Relaxed structures: Ba

In pure Ba, every Ba atom was replaced by Sr or Nb. Each began in the structure of Ba, and the atoms and the lattice relaxed within its symmetry.

Ba (Im-3m), relaxed in PBEsol (Quantum ESPRESSO):
{"group": "Im-3m", "cell": {"a": 4.878}, "sites": [["Ba", "2a", 0, 0, 0]]}

Ba (Im-3m), relaxed in WC (GPAW):
{"group": "Im-3m", "cell": {"a": 4.879}, "sites": [["Ba", "2a", 0, 0, 0]]}

Ba (Im-3m), relaxed in LDA (SIESTA):
{"group": "Im-3m", "cell": {"a": 4.642}, "sites": [["Ba", "2a", 0, 0, 0]]}

Sr (Im-3m), relaxed in PBEsol (Quantum ESPRESSO):
{"group": "Im-3m", "cell": {"a": 4.672}, "sites": [["Sr", "2a", 0, 0, 0]]}

Sr (Im-3m), relaxed in LDA (SIESTA):
{"group": "Im-3m", "cell": {"a": 4.516}, "sites": [["Sr", "2a", 0, 0, 0]]}
